Relaxed structures: AlN

The outermost plane of Al on both faces of a (110) film of AlN was replaced by B, Sc or Ga. The film has 14 atoms in its cell. They relaxed, at the in-plane lattice that an earlier step gave it.

A (110) film of AlN, about 11 Å thick, relaxed in PBEsol (Quantum ESPRESSO):
14
Lattice="4.3775 0 0 0 3.0954 0 0 0 22.2846" pbc="T T F"
N 1.148 0 6.504
Al 2.023 1.548 6.694
Al 0.02 0 7.997
N 3.318 1.548 8.037
N 1.11 0 9.589
Al 2.207 1.548 9.604
Al 0.025 0 11.142
N 3.306 1.548 11.142
N 1.11 0 12.695
Al 2.207 1.548 12.681
N 3.318 1.548 14.248
Al 0.02 0 14.287
Al 2.023 1.548 15.591
N 1.148 0 15.781

A (110) film of AlN, about 11 Å thick, relaxed in PBE (CP2K):
14
Lattice="4.3775 0 0 0 3.0954 0 0 0 22.2846" pbc="T T F"
N 1.147 0 6.476
Al 2.023 1.548 6.664
Al 0.022 0 7.977
N 3.317 1.548 8.017
N 1.108 0 9.581
Al 2.209 1.548 9.595
Al 0.026 0 11.142
N 3.305 1.548 11.142
N 1.108 0 12.704
Al 2.209 1.548 12.689
Al 0.022 0 14.308
N 3.317 1.548 14.267
Al 2.023 1.548 15.62
N 1.147 0 15.808

A (110) film of AlN, about 11 Å thick, with B for the outermost Al, relaxed in PBEsol (Quantum ESPRESSO):
14
Lattice="4.3775 0 0 0 3.0954 0 0 0 22.2698" pbc="T T F"
N 1.469 0 6.784
B 2.079 1.548 7.04
Al 4.372 0 7.936
N 3.25 1.548 7.953
N 1.013 0 9.593
Al 2.112 1.548 9.596
Al 4.313 0 11.135
N 3.215 1.548 11.135
N 1.013 0 12.677
Al 2.112 1.548 12.674
Al 4.372 0 14.334
N 3.25 1.548 14.316
B 2.079 1.548 15.23
N 1.469 0 15.486

A (110) film of AlN, about 11 Å thick, with B for the outermost Al, relaxed in PBE (CP2K):
14
Lattice="4.3775 0 0 0 3.0954 0 0 0 22.2698" pbc="T T F"
N 1.458 0 6.746
B 2.083 1.548 7.01
Al 4.374 0 7.91
N 3.251 1.548 7.938
N 1.012 0 9.583
Al 2.113 1.548 9.59
Al 4.316 0 11.135
N 3.216 1.548 11.135
N 1.012 0 12.687
Al 2.113 1.548 12.68
N 3.251 1.548 14.332
Al 4.374 0 14.36
B 2.083 1.548 15.259
N 1.458 0 15.524

A (110) film of AlN, about 11 Å thick, with Sc for the outermost Al, relaxed in PBEsol (Quantum ESPRESSO):
14
Lattice="4.3775 0 0 0 3.0954 0 0 0 22.2698" pbc="T T F"
Sc 2.241 1.548 6.306
N 1.011 0 6.413
Al 0.016 0 8.024
N 3.294 1.548 8.059
N 1.098 0 9.584
Al 2.189 1.548 9.589
Al 4.377 0 11.135
N 3.284 1.548 11.135
N 1.098 0 12.686
Al 2.189 1.548 12.681
Al 0.016 0 14.246
N 3.294 1.548 14.211
N 1.011 0 15.857
Sc 2.241 1.548 15.964

A (110) film of AlN, about 11 Å thick, with Sc for the outermost Al, relaxed in PBE (CP2K):
14
Lattice="4.3775 0 0 0 3.0954 0 0 0 22.2698" pbc="T T F"
Sc 2.242 1.548 6.267
N 0.993 0 6.371
Al 0.019 0 8.005
N 3.297 1.548 8.043
N 1.1 0 9.574
Al 2.195 1.548 9.58
Al 0.004 0 11.135
N 3.285 1.548 11.135
N 1.1 0 12.696
Al 2.195 1.548 12.69
N 3.297 1.548 14.227
Al 0.019 0 14.265
N 0.993 0 15.898
Sc 2.242 1.548 16.003

A (110) film of AlN, about 11 Å thick, with Ga for the outermost Al, relaxed in PBEsol (Quantum ESPRESSO):
14
Lattice="4.3775 0 0 0 3.0954 0 0 0 22.2698" pbc="T T F"
N 1.072 0 6.434
Ga 2.027 1.548 6.646
Al 0.029 0 7.995
N 3.344 1.548 8.054
N 1.124 0 9.58
Al 2.217 1.548 9.599
Al 0.037 0 11.135
N 3.32 1.548 11.135
N 1.124 0 12.69
Al 2.217 1.548 12.671
N 3.344 1.548 14.216
Al 0.029 0 14.275
Ga 2.027 1.548 15.623
N 1.072 0 15.836

A (110) film of AlN, about 11 Å thick, with Ga for the outermost Al, relaxed in PBE (CP2K):
14
Lattice="4.3775 0 0 0 3.0954 0 0 0 22.2698" pbc="T T F"
N 1.045 0 6.389
Ga 2.038 1.548 6.588
Al 0.033 0 7.977
N 3.347 1.548 8.04
N 1.126 0 9.571
Al 2.221 1.548 9.59
Al 0.041 0 11.135
N 3.32 1.548 11.135
N 1.126 0 12.699
Al 2.221 1.548 12.68
N 3.347 1.548 14.23
Al 0.033 0 14.293
Ga 2.038 1.548 15.682
N 1.045 0 15.881
